Triclinic C14H20MnN2S10 from first principles

This crystal was derived from C14H20MnN2O10 (P-1) by replacing O by S.

How was it computed?
Structure relaxed by r2SCAN+D3(BJ) in our DFT code. Also run on that structure: G0W0@r2SCAN (VASP).

Computing times, on virtual CPUs of a shared AMD EPYC server
Method | k-points | One run
r2SCAN+D3(BJ) (our DFT code) | 3×2×2 | 2.4 min on 2 CPUs
r2SCAN (VASP) | 3×2×2 | not given
mTASK (VASP) | 3×2×2 | not given
HSE06+D3(BJ) (our DFT code) | 3×2×2 | 2.6 min on 4 CPUs
G0W0@r2SCAN (VASP) | 2×2×1 | not given
PBEsol+DMFT (w2dynamics) | 6×4×4 | not given
One run is the wall time to compute the 47-atom cell from scratch, at fixed geometry with those k-points, plus any analysis of its bands, orbitals and charges, which differs between methods. Semilocal runs correct the energies, forces and stresses of HSE06+D3(BJ) (our DFT code) for a coarse k-mesh, and a single run's time leaves them out. DMFT's k-points and times are for primitive cells, which can have fewer atoms, and one run covers its bands and all the iterations of its loop.

An atom moved by 1.2 Å as the cell relaxed, so its bonds may not be those that it was built with. The cell's proportions changed by 23% as it relaxed. The G0W0@r2SCAN gap is rough, as its basis and k-mesh aren't fully converged. The formation energy's elemental references include diamond-cubic C, antiferromagnetic fcc Mn and the S8 molecule. The spins were started parallel, and another order may lie lower.

Where are the atoms?
data_C14H20MnN2S10
_symmetry_space_group_name_H-M 'P-1'
_symmetry_Int_Tables_number 2
_cell_length_a 6.487
_cell_length_b 9.405
_cell_length_c 10.854
_cell_angle_alpha 69.54
_cell_angle_beta 76.57
_cell_angle_gamma 80.04
loop_
_atom_site_label
_atom_site_fract_x
_atom_site_fract_y
_atom_site_fract_z
H1 0.004 0.1602 0.6955
H2 0.2567 0.1622 0.5524
H3 0.1358 0.7765 0.551
H4 0.7006 0.4185 0.3594
H5 0.4229 0.2574 0.2947
H6 0.6376 0.1192 0.2757
H7 0.8579 0.1857 0.0829
H8 0.064 0.6901 0.1611
H9 0.7358 0.5451 0.1427
H10 0.2161 0.3324 0.1019
C1 0.3336 0.0511 0.2866
C2 0.4875 0.1733 0.2435
C3 0.7335 0.248 0.0273
C4 0.2265 0.6829 0.1085
C5 0.3948 0.6097 0.1786
C6 0.5992 0.603 0.098
C7 0.3699 0.3289 0.0374
N1 0.5341 0.2534 0.0997
S1 0.1836 0.238 0.6443
S2 0.7388 0.0167 0.5465
S3 0.088 0.6376 0.6498
S4 0.26 0.9961 0.1744
S5 0.3678 0.5363 0.3493
Mn1 0 0.5 0.5

What is known of its stability?
At 0 K, rVV10 in our DFT code finds no imaginary vibration at the zone centre.

What does the calculation predict?
Band gap (eV): r2SCAN+D3(BJ) gives 1.69, G0W0@r2SCAN gives 3.38
Formation energy (eV/atom): r2SCAN+D3(BJ) gives −0.085
Spin moment per atom (μB): r2SCAN+D3(BJ) gives 0.11
Volume per atom (Å³): r2SCAN+D3(BJ) gives 12.78

In r2SCAN+D3(BJ) the valence edge is mainly S p; the conduction edge is mainly C p. The hybrid DD-RSH-CAM in the program VASP has no result, as it needs a permittivity, and no sound one was reached. Dynamical mean-field theory (PBEsol+DMFT in w2dynamics; U = 6.8 eV and J = 0.76 eV on Mn d; a static U of 6 eV on N p and 3 eV on S p) describes the paramagnet at 600 K. Such results depend on U and J, and a gap is typically 0.6 eV off. The paramagnet is an insulator, whose states are 9% Mn d just below the gap and 0% just above. It has a gap of about 1.9 eV and unscreened d moments of up to 4.8 μB.